Computed properties of NaLu2NbO6 (R3)

NaLu2NbO6 was derived from LiLa2NbO6 (R3) by replacing La by Lu, then replacing Li by Na.

How was it computed?
We optimised the atoms and lattice with plane-wave r2SCAN, keeping the symmetry. For comparison we relaxed it with the hybrid HSE06, PBEsol and the hybrid HSE03+SOC.

Computing times, on virtual CPUs of a shared AMD EPYC server
Method | k-points | One run
r2SCAN | 6×6×6 | 77 s on 1 CPU
PBEsol | 6×6×6 | 55 s on 1 CPU
HSE06 | 3×3×3 | 67 s on 1 CPU
HSE03+SOC | 3×3×3 | 4.7 min on 2 CPUs
One run is the wall time to compute the 10-atom cell from scratch, at fixed geometry with those k-points, plus any analysis of its bands, orbitals and charges, which differs between methods. Semilocal runs correct the energies, forces and stresses of HSE06 and HSE03+SOC for a coarse k-mesh, and a single run's time leaves them out.

HSE03 is the screened hybrid HSE with about the range that was first printed for it, which is shorter than HSE06's. The HSE06 k-mesh is coarse, which can put its gap about 0.05 eV off.

Where are the atoms?
data_NaLu2NbO6
_symmetry_space_group_name_H-M 'R3'
_symmetry_Int_Tables_number 146
_cell_length_a 5.548
_cell_length_b 5.548
_cell_length_c 14.786
_cell_angle_alpha 90
_cell_angle_beta 90
_cell_angle_gamma 120
loop_
_atom_site_label
_atom_site_fract_x
_atom_site_fract_y
_atom_site_fract_z
Na1 0 0 0.0109
O1 0.0481 0.6413 0.065
O2 0.0099 0.3657 0.2202
Nb1 0 0 0.4927
Lu1 0 0 0.7903
Lu2 0 0 0.2872

Na has 6 O at 2.28 to 2.58 Å; Lu has 6 O at 2.13 to 2.31 Å; Nb has 6 O at 1.95 to 2.06 Å.

What does the calculation predict?
Property | r2SCAN | HSE06 | PBEsol | HSE03+SOC
Band gap (eV) | 4.16 | 5.53 | 3.74 | 5.24
Formation energy (eV/atom) | −3.266 | −3.109 | −3.046 | n/a
Volume per atom (Å³) | 13.14 | 13.25 | 13.05 | 13.25
Mean static permittivity | 14.6 | n/a | 15.4 | n/a
Bulk modulus (GPa) | n/a | 109 | 109 | 109
Mean electronic permittivity | 3.95 | n/a | 4.29 | n/a
Shear modulus (GPa) | n/a | 59 | 56 | 59
Debye temperature from elasticity (K) | n/a | 407 | 395 | 406

In r2SCAN the gap is direct; the valence edge is mainly O p and Lu f; the conduction edge is mainly Nb d.

What is known of its stability?
At 0 K, r2SCAN finds no imaginary vibration at the zone centre.